Relaxed structures: Cd2HgSTe2

In Cd2HgSTe2, every Hg atom was replaced by Mg or Pb. Each began in the structure of Cd2HgSTe2, and the atoms and the lattice relaxed within its symmetry.

Cd2HgSTe2 (P3m1), relaxed in r2SCAN (our DFT code):
{"group": "P3m1", "cell": {"a": 4.485, "c": 10.976}, "sites": [["Cd", "1a", 0, 0, 0.0217], ["Cd", "1b", "1/3", "2/3", 0.3119], ["Hg", "1c", "2/3", "1/3", 0.6649], ["S", "1b", "1/3", "2/3", 0.0801], ["Te", "1a", 0, 0, 0.7629], ["Te", "1c", "2/3", "1/3", 0.4084]]}

Cd2HgSTe2 (P3m1), relaxed in PBEsol (our DFT code):
{"group": "P3m1", "cell": {"a": 4.44, "c": 10.88}, "sites": [["Cd", "1a", 0, 0, 0.0224], ["Cd", "1b", "1/3", "2/3", 0.3113], ["Hg", "1c", "2/3", "1/3", 0.6647], ["S", "1b", "1/3", "2/3", 0.0796], ["Te", "1a", 0, 0, 0.7633], ["Te", "1c", "2/3", "1/3", 0.4086]]}

Cd2HgSTe2 (P3m1), relaxed in PBEsol+D3(BJ) (VASP):
{"group": "P3m1", "cell": {"a": 4.394, "c": 10.766}, "sites": [["Cd", "1a", 0, 0, 0.0234], ["Cd", "1b", "1/3", "2/3", 0.3108], ["Hg", "1c", "2/3", "1/3", 0.6647], ["S", "1b", "1/3", "2/3", 0.0783], ["Te", "1a", 0, 0, 0.7642], ["Te", "1c", "2/3", "1/3", 0.4086]]}

Cd2HgSTe2 (P3m1), relaxed in MS-PBEl (VASP):
{"group": "P3m1", "cell": {"a": 4.498, "c": 11.004}, "sites": [["Cd", "1a", 0, 0, 0.0194], ["Cd", "1b", "1/3", "2/3", 0.3139], ["Hg", "1c", "2/3", "1/3", 0.6656], ["S", "1b", "1/3", "2/3", 0.0807], ["Te", "1a", 0, 0, 0.7601], ["Te", "1c", "2/3", "1/3", 0.4103]]}

Cd2MgSTe2 (P3m1), relaxed in r2SCAN (our DFT code):
{"group": "P3m1", "cell": {"a": 4.451, "c": 10.93}, "sites": [["Cd", "1a", 0, 0, 0.0187], ["Cd", "1b", "1/3", "2/3", 0.312], ["Mg", "1c", "2/3", "1/3", 0.668], ["S", "1b", "1/3", "2/3", 0.0797], ["Te", "1a", 0, 0, 0.7591], ["Te", "1c", "2/3", "1/3", 0.4126]]}

Cd2MgSTe2 (P3m1), relaxed in PBEsol (our DFT code):
{"group": "P3m1", "cell": {"a": 4.411, "c": 10.866}, "sites": [["Cd", "1a", 0, 0, 0.0195], ["Cd", "1b", "1/3", "2/3", 0.3112], ["Mg", "1c", "2/3", "1/3", 0.6672], ["S", "1b", "1/3", "2/3", 0.0797], ["Te", "1a", 0, 0, 0.761], ["Te", "1c", "2/3", "1/3", 0.4114]]}

Cd2MgSTe2 (P3m1), relaxed in PBEsol+D3(BJ) (VASP):
{"group": "P3m1", "cell": {"a": 4.363, "c": 10.755}, "sites": [["Cd", "1a", 0, 0, 0.0199], ["Cd", "1b", "1/3", "2/3", 0.3108], ["Mg", "1c", "2/3", "1/3", 0.6673], ["S", "1b", "1/3", "2/3", 0.0787], ["Te", "1a", 0, 0, 0.761], ["Te", "1c", "2/3", "1/3", 0.4123]]}

Cd2MgSTe2 (P3m1), relaxed in MS-PBEl (VASP):
{"group": "P3m1", "cell": {"a": 4.482, "c": 10.994}, "sites": [["Cd", "1a", 0, 0, 0.0176], ["Cd", "1b", "1/3", "2/3", 0.3137], ["Mg", "1c", "2/3", "1/3", 0.6674], ["S", "1b", "1/3", "2/3", 0.0808], ["Te", "1a", 0, 0, 0.759], ["Te", "1c", "2/3", "1/3", 0.4114]]}

Cd2PbSTe2 (P3m1), unstable to distortion according to a learned potential, relaxed in r2SCAN (our DFT code):
{"group": "P3m1", "cell": {"a": 4.443, "c": 12.212}, "sites": [["Cd", "1a", 0, 0, 0.0373], ["Cd", "1b", "1/3", "2/3", 0.2926], ["Pb", "1c", "2/3", "1/3", 0.6621], ["S", "1b", "1/3", "2/3", 0.0793], ["Te", "1a", 0, 0, 0.7972], ["Te", "1c", "2/3", "1/3", 0.3814]]}

Cd2PbSTe2 (P3m1), unstable to distortion according to a learned potential, relaxed in PBEsol (our DFT code):
{"group": "P3m1", "cell": {"a": 4.395, "c": 12.068}, "sites": [["Cd", "1a", 0, 0, 0.037], ["Cd", "1b", "1/3", "2/3", 0.2924], ["Pb", "1c", "2/3", "1/3", 0.6607], ["S", "1b", "1/3", "2/3", 0.0794], ["Te", "1a", 0, 0, 0.7975], ["Te", "1c", "2/3", "1/3", 0.383]]}

Cd2PbSTe2 (P3m1), unstable to distortion according to a learned potential, relaxed in PBEsol+D3(BJ) (VASP):
{"group": "P3m1", "cell": {"a": 4.349, "c": 11.996}, "sites": [["Cd", "1a", 0, 0, 0.0382], ["Cd", "1b", "1/3", "2/3", 0.2907], ["Pb", "1c", "2/3", "1/3", 0.6606], ["S", "1b", "1/3", "2/3", 0.0782], ["Te", "1a", 0, 0, 0.8], ["Te", "1c", "2/3", "1/3", 0.3823]]}

Cd2PbSTe2 (P3m1), unstable to distortion according to a learned potential, relaxed in MS-PBEl (VASP):
{"group": "P3m1", "cell": {"a": 4.471, "c": 12.228}, "sites": [["Cd", "1a", 0, 0, 0.0358], ["Cd", "1b", "1/3", "2/3", 0.2952], ["Pb", "1c", "2/3", "1/3", 0.6618], ["S", "1b", "1/3", "2/3", 0.08], ["Te", "1a", 0, 0, 0.7952], ["Te", "1c", "2/3", "1/3", 0.3821]]}

Cd2PbSTe2 (P3m1), held on the lattice of Cd2HgSTe2, relaxed in r2SCAN (our DFT code):
{"group": "P3m1", "cell": {"a": 4.485, "c": 10.975}, "sites": [["Cd", "1a", 0, 0, 0.0533], ["Cd", "1b", "1/3", "2/3", 0.2951], ["Pb", "1c", "2/3", "1/3", 0.6622], ["S", "1b", "1/3", "2/3", 0.0667], ["Te", "1a", 0, 0, 0.7979], ["Te", "1c", "2/3", "1/3", 0.3749]]}

Cd2PbSTe2 (P3m1), held on the lattice of Cd2HgSTe2, relaxed in PBEsol (our DFT code):
{"group": "P3m1", "cell": {"a": 4.44, "c": 10.88}, "sites": [["Cd", "1a", 0, 0, 0.0573], ["Cd", "1b", "1/3", "2/3", 0.2922], ["Pb", "1c", "2/3", "1/3", 0.6624], ["S", "1b", "1/3", "2/3", 0.0627], ["Te", "1a", 0, 0, 0.8003], ["Te", "1c", "2/3", "1/3", 0.3751]]}

Cd2PbSTe2 (P3m1), held on the lattice of Cd2HgSTe2, relaxed in PBEsol+D3(BJ) (VASP):
{"group": "P3m1", "cell": {"a": 4.394, "c": 10.766}, "sites": [["Cd", "1a", 0, 0, 0.0666], ["Cd", "1b", "1/3", "2/3", 0.2867], ["Pb", "1c", "2/3", "1/3", 0.6636], ["S", "1b", "1/3", "2/3", 0.0543], ["Te", "1a", 0, 0, 0.8047], ["Te", "1c", "2/3", "1/3", 0.3741]]}

Cd2PbSTe2 (P3m1), held on the lattice of Cd2HgSTe2, relaxed in MS-PBEl (VASP):
{"group": "P3m1", "cell": {"a": 4.498, "c": 11.004}, "sites": [["Cd", "1a", 0, 0, 0.0502], ["Cd", "1b", "1/3", "2/3", 0.2976], ["Pb", "1c", "2/3", "1/3", 0.6618], ["S", "1b", "1/3", "2/3", 0.0683], ["Te", "1a", 0, 0, 0.7958], ["Te", "1c", "2/3", "1/3", 0.3764]]}
